Relaxed structures: Sc8CuC4

In Sc8CuC4, one Sc atom in 16 (site 1 of 2) was replaced by Mg or Hf. All runs used one cell of 26 atoms, in which the atoms and the lattice relaxed.

Sc8CuC4 (P-1), relaxed in r2SCAN (VASP):
{"group": "P-1", "cell": {"a": 3.381, "b": 8.243, "c": 8.243, "alpha": 87.59, "beta": 78.17, "gamma": 78.17}, "sites": [["C", "2i", 0.1532, 0.5227, 0.1709], ["C", "2i", 0.324, 0.8291, 0.5227], ["Cu", "1a", 0, 0, 0], ["Sc", "2i", 0.0448, 0.2959, 0.6146], ["Sc", "2i", 0.316, 0.0383, 0.3298], ["Sc", "2i", 0.3407, 0.6147, 0.7041], ["Sc", "2i", 0.3543, 0.3298, 0.9617]]}

Sc8CuC4 (started in P-1), relaxed in PBEsol (VASP) (doubtful: it relaxed to a cell whose proportions differ from the given one's by over 8%):
{"group": "I4/m", "cell": {"a": 11.301, "c": 3.342}, "sites": [["C", "8h", 0.1532, 0.3234, 0], ["Cu", "2a", 0, 0, 0], ["Sc", "8h", 0.045, 0.6602, 0], ["Sc", "8h", 0.1457, 0.1837, 0.5]]}

Sc8CuC4 (started in P-1), relaxed in GAM (VASP):
{"group": "I4/m", "cell": {"a": 11.459, "c": 3.388}, "sites": [["C", "8h", 0.1533, 0.6767, 0], ["Cu", "2a", 0, 0, 0], ["Sc", "8h", 0.0444, 0.3402, 0], ["Sc", "8h", 0.1461, 0.8158, 0.5]]}

Mg substituting for Sc (site 1 of 2) in Sc8CuC4 (P-1), 1 in 16, relaxed in r2SCAN (VASP):
26
Lattice="-0.0008 0.001 -6.7386 -5.6989 5.6822 1.6831 5.7099 5.6929 1.6845" pbc="T T T"
Sc 1.652 2.088 -5.052
C -2.01 3.961 -5.059
Sc 1.924 5.176 -5.057
C 1.739 3.702 -3.372
Sc -3.592 4.026 -3.377
Sc -0.501 3.957 -3.37
Sc 3.631 7.386 -3.379
Sc 0.515 7.459 -3.364
C -1.764 7.672 -3.347
Sc 1.655 2.092 -1.685
C -2.001 3.943 -1.684
Sc 1.879 5.179 -1.681
Cu -5.627 5.683 -1.66
Sc -1.857 6.2 -1.68
C 2.031 7.434 -1.688
Sc -1.637 9.254 -1.695
C 1.746 3.683 0.004
Sc -3.604 4.03 0.006
Sc -0.5 3.953 0
Sc 3.638 7.364 0.005
Sc 0.516 7.461 -0.007
C -1.757 7.689 -0.026
Cu 5.497 5.66 1.654
Mg -1.782 6.195 1.68
C 1.996 7.437 1.685
Sc -1.653 9.203 1.694

Mg substituting for Sc (site 1 of 2) in Sc8CuC4 (P-1), 1 in 16, relaxed in PBEsol (VASP) (doubtful: it relaxed to a cell whose proportions differ from the given one's by over 8%):
26
Lattice="-0.0003 0.0005 -6.6669 -5.6261 5.6606 1.6661 5.621 5.6554 1.6666" pbc="T T T"
Sc 1.607 2.086 -5
C -1.996 3.937 -5.005
Sc 1.919 5.139 -5.005
C 1.718 3.681 -3.337
Sc -3.568 3.998 -3.342
Sc -0.5 3.954 -3.329
Sc 0.5 7.399 -3.327
Sc 3.587 7.356 -3.336
C -1.752 7.643 -3.305
Sc 1.606 2.087 -1.665
C -2.002 3.935 -1.666
Sc 1.884 5.147 -1.661
Sc -1.88 6.173 -1.662
C 2.002 7.392 -1.67
Sc -1.614 9.193 -1.667
Cu -5.601 5.662 -1.615
C 1.727 3.661 0.003
Sc -0.499 3.943 -0.005
Sc -3.576 3.994 0.007
Sc 3.588 7.337 -0.002
Sc 0.501 7.398 -0.009
C -1.748 7.653 -0.028
Cu 5.507 5.651 1.612
Mg -1.831 6.164 1.663
C 1.976 7.378 1.668
Sc -1.626 9.15 1.67

Mg substituting for Sc (site 1 of 2) in Sc8CuC4 (P-1), 1 in 16, relaxed in GAM (VASP):
26
Lattice="0.0017 0.0007 -6.7344 -5.6644 5.8278 1.6845 5.6256 5.79 1.6816" pbc="T T T"
Sc 1.581 2.19 -5.062
C -2.018 4.026 -5.056
Sc 2.011 5.279 -5.058
C 1.724 3.814 -3.372
Sc -3.619 4.073 -3.382
Sc -0.505 4.146 -3.361
Sc 0.472 7.498 -3.362
Sc 3.603 7.579 -3.366
C -1.797 7.844 -3.332
Sc 1.579 2.189 -1.675
C -2.047 4.068 -1.681
Sc 1.983 5.285 -1.678
Cu 5.607 5.781 -1.665
Sc -1.992 6.346 -1.678
C 2.004 7.567 -1.685
Sc -1.606 9.403 -1.684
C 1.738 3.785 0.003
Sc -3.624 4.069 0.014
Sc -0.503 4.137 -0.005
Sc 0.47 7.503 -0.009
Sc 3.599 7.585 -0.004
C -1.796 7.856 -0.035
Cu 5.537 5.772 1.659
Mg -1.954 6.312 1.681
C 1.977 7.551 1.682
Sc -1.62 9.346 1.687

Hf substituting for Sc (site 1 of 2) in Sc8CuC4 (P-1), 1 in 16, relaxed in r2SCAN (VASP):
26
Lattice="-0.0003 0.0002 -6.7528 -5.7582 5.6168 1.6878 5.7845 5.6426 1.6882" pbc="T T T"
Sc 1.723 2.031 -5.079
C -1.989 3.923 -5.061
Sc 1.696 5.148 -5.058
C 1.764 3.62 -3.376
Sc -0.505 3.706 -3.374
Sc -3.595 4.038 -3.372
Sc 3.618 7.245 -3.374
Sc 0.545 7.544 -3.383
C -1.735 7.602 -3.409
Cu 0.034 11.241 -3.349
Sc 1.729 2.03 -1.674
C -1.995 3.88 -1.69
Sc 1.763 5.133 -1.696
Cu 5.745 5.618 -1.721
Sc -1.709 6.109 -1.691
C 2.024 7.386 -1.69
Sc -1.711 9.202 -1.688
C 1.754 3.65 -0.001
Sc -0.508 3.718 -0.002
Sc -3.588 4.04 -0.003
Sc 3.615 7.24 -0.001
Sc 0.546 7.54 0.008
C -1.736 7.599 0.03
Hf -1.71 6.142 1.69
C 2.05 7.387 1.691
Sc -1.705 9.249 1.688

Hf substituting for Sc (site 1 of 2) in Sc8CuC4 (P-1), 1 in 16, relaxed in PBEsol (VASP) (doubtful: it relaxed to a cell whose proportions differ from the given one's by over 8%):
26
Lattice="-0.0003 -0.0002 -6.6744 -5.6952 5.5671 1.6685 5.7268 5.5984 1.6691" pbc="T T T"
Sc 1.706 2.012 -5.019
C -1.982 3.876 -5.004
Sc 1.701 5.1 -4.999
Cu -5.68 5.557 -4.945
C -1.711 7.556 -3.364
C 1.746 3.582 -3.337
Sc -0.502 3.675 -3.337
Sc -3.563 3.998 -3.332
Sc 3.588 7.185 -3.335
Sc 0.543 7.478 -3.343
Sc 1.71 2.011 -1.655
C -1.981 3.845 -1.67
Sc 1.761 5.086 -1.677
Cu 5.706 5.586 -1.729
Sc -1.708 6.062 -1.671
C 2.014 7.32 -1.668
Sc -1.686 9.128 -1.668
C 1.738 3.612 -0.001
Sc -0.504 3.686 0
Sc -3.557 4.002 -0.004
Sc 3.587 7.181 -0.001
Sc 0.543 7.473 0.008
C -1.712 7.553 0.026
Hf -1.708 6.088 1.67
C 2.037 7.324 1.67
Sc -1.681 9.172 1.669

Hf substituting for Sc (site 1 of 2) in Sc8CuC4 (P-1), 1 in 16, relaxed in GAM (VASP):
26
Lattice="0.0001 0.0005 -6.7195 -5.8762 5.5337 1.6795 5.9499 5.6074 1.6793" pbc="T T T"
Sc 1.84 1.969 -5.053
C -1.981 3.84 -5.035
Sc 1.657 5.11 -5.037
Sc -0.487 3.532 -3.362
C 1.807 3.55 -3.36
Sc -3.585 4.035 -3.358
Sc 3.66 7.131 -3.358
C -1.728 7.548 -3.393
Sc 0.579 7.612 -3.371
Cu 0.076 11.129 -3.35
Sc 1.847 1.966 -1.667
C -1.988 3.795 -1.685
Sc 1.711 5.095 -1.685
Cu 5.929 5.597 -1.689
Sc -1.61 6.021 -1.681
C 2.058 7.345 -1.684
Sc -1.792 9.139 -1.681
Sc -0.494 3.539 0.001
C 1.789 3.571 -0.002
Sc -3.579 4.04 -0.002
Sc 3.662 7.13 -0.002
C -1.725 7.55 0.031
Sc 0.582 7.613 0.01
Hf -1.624 6.066 1.679
C 2.093 7.346 1.682
Sc -1.787 9.181 1.681
